Relaxed structures: Mn2Pd4SnSb

In Mn2Pd4SnSb, one Mn atom in 8 was replaced by Cr or Co. All runs used one cell of 32 atoms, in which the atoms and the lattice relaxed.

Mn2Pd4SnSb (R-3m), spin-polarized, relaxed in r2SCAN:
{"group": "R-3m", "cell": {"a": 4.533, "c": 22.224}, "sites": [["Mn", "6c", 0, 0, 0.2511], ["Pd", "6c", 0, 0, 0.1245], ["Pd", "6c", 0, 0, 0.3748], ["Sb", "3b", 0, 0, 0.5], ["Sn", "3a", 0, 0, 0]]}

Mn2Pd4SnSb (R-3m), spin-polarized, relaxed in PBEsol:
{"group": "R-3m", "cell": {"a": 4.483, "c": 21.953}, "sites": [["Mn", "6c", 0, 0, 0.2512], ["Pd", "6c", 0, 0, 0.1251], ["Pd", "6c", 0, 0, 0.3751], ["Sb", "3b", 0, 0, 0.5], ["Sn", "3a", 0, 0, 0]]}

Mn2Pd4SnSb (R-3m), spin-polarized, relaxed in r2SCAN+rVV10:
{"group": "R-3m", "cell": {"a": 4.512, "c": 22.115}, "sites": [["Mn", "6c", 0, 0, 0.2511], ["Pd", "6c", 0, 0, 0.1246], ["Pd", "6c", 0, 0, 0.3749], ["Sb", "3b", 0, 0, 0.5], ["Sn", "3a", 0, 0, 0]]}

Cr substituting for Mn in Mn2Pd4SnSb (R-3m), 1 in 8, spin-polarized, relaxed in r2SCAN:
{"group": "R3m", "cell": {"a": 9.067, "c": 22.215}, "sites": [["Cr", "3a", 0, 0, 0.2505], ["Mn", "3a", 0, 0, 0.7486], ["Mn", "9b", 0.1668, 0.3335, 0.0824], ["Mn", "9b", 0.1669, 0.3338, 0.5845], ["Pd", "3a", 0, 0, 0.1222], ["Pd", "3a", 0, 0, 0.3767], ["Pd", "3a", 0, 0, 0.6252], ["Pd", "3a", 0, 0, 0.8747], ["Pd", "9b", 0.0006, 0.5003, 0.375], ["Pd", "9b", 0.0046, 0.5023, 0.6261], ["Pd", "9b", 0.168, 0.3359, 0.4578], ["Pd", "9b", 0.1707, 0.3414, 0.2082], ["Sb", "3a", 0, 0, 0.4994], ["Sb", "9b", 0.1682, 0.3365, 0.8342], ["Sn", "3a", 0, 0, 0.9997], ["Sn", "9b", 0.0023, 0.5012, 0.9995]]}

Cr substituting for Mn in Mn2Pd4SnSb (R-3m), 1 in 8, spin-polarized, relaxed in PBEsol:
{"group": "R3m", "cell": {"a": 8.966, "c": 21.951}, "sites": [["Cr", "3a", 0, 0, 0.2504], ["Mn", "3a", 0, 0, 0.7482], ["Mn", "9b", 0.1669, 0.3339, 0.0824], ["Mn", "9b", 0.1671, 0.3341, 0.5847], ["Pd", "3a", 0, 0, 0.1224], ["Pd", "3a", 0, 0, 0.3765], ["Pd", "3a", 0, 0, 0.6248], ["Pd", "3a", 0, 0, 0.8732], ["Pd", "9b", 0.0011, 0.5006, 0.3756], ["Pd", "9b", 0.0038, 0.5019, 0.6258], ["Pd", "9b", 0.1685, 0.337, 0.4584], ["Pd", "9b", 0.1704, 0.3409, 0.2078], ["Sb", "3a", 0, 0, 0.4992], ["Sb", "9b", 0.1686, 0.3372, 0.8344], ["Sn", "3a", 0, 0, 0.9993], ["Sn", "9b", 0.0021, 0.501, 0.9995]]}

Cr substituting for Mn in Mn2Pd4SnSb (R-3m), 1 in 8, spin-polarized, relaxed in r2SCAN+rVV10:
{"group": "R3m", "cell": {"a": 9.024, "c": 22.111}, "sites": [["Cr", "3a", 0, 0, 0.7495], ["Mn", "3a", 0, 0, 0.2514], ["Mn", "9b", 0.0002, 0.5001, 0.2509], ["Mn", "9b", 0.0005, 0.5003, 0.7488], ["Pd", "3a", 0, 0, 0.1255], ["Pd", "3a", 0, 0, 0.3749], ["Pd", "3a", 0, 0, 0.6234], ["Pd", "3a", 0, 0, 0.8776], ["Pd", "9b", 0.0025, 0.5013, 0.8754], ["Pd", "9b", 0.0076, 0.5038, 0.1253], ["Pd", "9b", 0.167, 0.334, 0.9582], ["Pd", "9b", 0.1688, 0.3377, 0.7074], ["Sb", "3a", 0, 0, 0.5006], ["Sb", "9b", 0.0031, 0.5015, 0.4992], ["Sn", "3a", 0, 0, 0.0003], ["Sn", "9b", 0.1678, 0.3356, 0.3339]]}

Co substituting for Mn in Mn2Pd4SnSb (R-3m), 1 in 8, spin-polarized, relaxed in r2SCAN:
{"group": "R3m", "cell": {"a": 9.052, "c": 22.17}, "sites": [["Co", "3a", 0, 0, 0.2622], ["Mn", "3a", 0, 0, 0.7498], ["Mn", "9b", 0.0032, 0.5016, 0.2494], ["Mn", "9b", 0.0058, 0.5029, 0.7483], ["Pd", "3a", 0, 0, 0.136], ["Pd", "3a", 0, 0, 0.3811], ["Pd", "3a", 0, 0, 0.628], ["Pd", "3a", 0, 0, 0.8786], ["Pd", "9b", 0.0027, 0.5013, 0.1222], ["Pd", "9b", 0.0041, 0.502, 0.8738], ["Pd", "9b", 0.0073, 0.5037, 0.3724], ["Pd", "9b", 0.0109, 0.5054, 0.623], ["Sb", "3a", 0, 0, 0.5026], ["Sb", "9b", 0.0038, 0.5019, 0.4988], ["Sn", "3a", 0, 0, 0.0051], ["Sn", "9b", 0.01, 0.505, 0.9977]]}

Co substituting for Mn in Mn2Pd4SnSb (R-3m), 1 in 8, spin-polarized, relaxed in PBEsol:
{"group": "R3m", "cell": {"a": 8.938, "c": 21.961}, "sites": [["Co", "3a", 0, 0, 0.738], ["Mn", "3a", 0, 0, 0.2484], ["Mn", "9b", 0.1697, 0.3393, 0.0841], ["Mn", "9b", 0.1704, 0.3408, 0.5859], ["Pd", "3a", 0, 0, 0.1201], ["Pd", "3a", 0, 0, 0.3688], ["Pd", "3a", 0, 0, 0.6139], ["Pd", "3a", 0, 0, 0.8646], ["Pd", "9b", 0.1698, 0.3397, 0.2109], ["Pd", "9b", 0.1718, 0.3436, 0.9614], ["Pd", "9b", 0.1726, 0.3452, 0.712], ["Pd", "9b", 0.173, 0.346, 0.4603], ["Sb", "3a", 0, 0, 0.493], ["Sb", "9b", 0.1701, 0.3402, 0.8358], ["Sn", "3a", 0, 0, 0.9938], ["Sn", "9b", 0.1745, 0.3491, 0.3361]]}

Co substituting for Mn in Mn2Pd4SnSb (R-3m), 1 in 8, spin-polarized, relaxed in r2SCAN+rVV10:
{"group": "R3m", "cell": {"a": 9.01, "c": 22.066}, "sites": [["Co", "3a", 0, 0, 0.2617], ["Mn", "3a", 0, 0, 0.7501], ["Mn", "9b", 0.0034, 0.5017, 0.2495], ["Mn", "9b", 0.0057, 0.5028, 0.7482], ["Pd", "3a", 0, 0, 0.1356], ["Pd", "3a", 0, 0, 0.3811], ["Pd", "3a", 0, 0, 0.6281], ["Pd", "3a", 0, 0, 0.8786], ["Pd", "9b", 0.003, 0.5015, 0.1223], ["Pd", "9b", 0.0047, 0.5024, 0.8737], ["Pd", "9b", 0.0074, 0.5037, 0.3725], ["Pd", "9b", 0.0106, 0.5053, 0.6229], ["Sb", "3a", 0, 0, 0.5029], ["Sb", "9b", 0.004, 0.502, 0.4987], ["Sn", "3a", 0, 0, 0.0052], ["Sn", "9b", 0.01, 0.505, 0.9977]]}
